Relaxed structures: Ga2SeS

In Ga2SeS, a fraction x of the Se atoms was replaced by Te. Every composition used one cell of 8 atoms with 2 of these sites, and the atoms and the lattice relaxed.

Ga2SeS (Pmn21), relaxed in rSCAN (GPAW):
{"group": "Pmn2_1", "cell": {"a": 3.753, "b": 5.684, "c": 9.228}, "sites": [["Ga", "2a", 0, 0.188, 0.8712], ["Ga", "2a", 0, 0.3329, 0.1222], ["S", "2a", 0, 0.4298, 0.6668], ["Se", "2a", 0, 0.0804, 0.3398]]}

Ga4TeSeS2 (Pm), relaxed in PBE (VASP):
{"group": "Pm", "cell": {"a": 5.997, "b": 3.891, "c": 9.3, "beta": 91.14}, "sites": [["Ga", "1a", 0.6647, 0, 0.6238], ["Ga", "1a", 0.7819, 0, 0.3673], ["Ga", "1b", 0.1928, 0.5, 0.8645], ["Ga", "1b", 0.3291, 0.5, 0.119], ["S", "1a", 0.5583, 0, 0.1586], ["S", "1b", 0.4542, 0.5, 0.6793], ["Se", "1a", 0.9412, 0, 0.8318], ["Te", "1b", 0.0779, 0.5, 0.3556]]}

Ga4TeSeS2 (Pm), relaxed in PBEsol (GPAW):
{"group": "Pm", "cell": {"a": 5.798, "b": 3.831, "c": 9.308, "beta": 90.99}, "sites": [["Ga", "1a", 0.6623, 0, 0.6221], ["Ga", "1a", 0.7858, 0, 0.3693], ["Ga", "1b", 0.1876, 0.5, 0.8682], ["Ga", "1b", 0.3324, 0.5, 0.118], ["S", "1a", 0.5714, 0, 0.1552], ["S", "1b", 0.4422, 0.5, 0.6764], ["Se", "1a", 0.9278, 0, 0.8343], ["Te", "1b", 0.0907, 0.5, 0.3565]]}

Ga4TeSeS2 (Pm), relaxed in rSCAN (GPAW):
{"group": "Pm", "cell": {"a": 5.934, "b": 3.844, "c": 9.181, "beta": 91.1}, "sites": [["Ga", "1a", 0.6623, 0, 0.6229], ["Ga", "1a", 0.7839, 0, 0.3681], ["Ga", "1b", 0.1893, 0.5, 0.8665], ["Ga", "1b", 0.33, 0.5, 0.1189], ["S", "1a", 0.56, 0, 0.1573], ["S", "1b", 0.4547, 0.5, 0.6819], ["Se", "1a", 0.9408, 0, 0.8292], ["Te", "1b", 0.079, 0.5, 0.3552]]}

Ga4TeSeS2 (Pm), relaxed in LDA (CP2K) (doubtful: it relaxed to a cell whose proportions differ from the given one's by over 8%):
{"group": "Pm", "cell": {"a": 5.564, "b": 3.787, "c": 9.334, "beta": 90.91}, "sites": [["Ga", "1a", 0.6573, 0, 0.6212], ["Ga", "1a", 0.7852, 0, 0.3715], ["Ga", "1b", 0.1854, 0.5, 0.8704], ["Ga", "1b", 0.3389, 0.5, 0.1152], ["S", "1a", 0.5841, 0, 0.1545], ["S", "1b", 0.4309, 0.5, 0.6749], ["Se", "1a", 0.9165, 0, 0.8365], ["Te", "1b", 0.1016, 0.5, 0.3557]]}

Ga2TeS (Pmn21), relaxed in PBE (VASP):
{"group": "Pmn2_1", "cell": {"a": 3.987, "b": 6.191, "c": 9.297}, "sites": [["Ga", "2a", 0, 0.2175, 0.863], ["Ga", "2a", 0, 0.3355, 0.1198], ["S", "2a", 0, 0.4556, 0.6684], ["Te", "2a", 0, 0.0634, 0.3488]]}

Ga2TeS (Pmn21), relaxed in PBEsol (GPAW):
{"group": "Pmn2_1", "cell": {"a": 3.918, "b": 6.044, "c": 9.242}, "sites": [["Ga", "2a", 0, 0.214, 0.8653], ["Ga", "2a", 0, 0.3364, 0.1194], ["S", "2a", 0, 0.4476, 0.6652], ["Te", "2a", 0, 0.0722, 0.3502]]}

Ga2TeS (Pmn21), relaxed in LDA (CP2K):
{"group": "Pmn2_1", "cell": {"a": 3.879, "b": 5.939, "c": 9.145}, "sites": [["Ga", "2a", 0, 0.2155, 0.8653], ["Ga", "2a", 0, 0.3384, 0.1187], ["S", "2a", 0, 0.445, 0.6643], ["Te", "2a", 0, 0.0747, 0.3517]]}
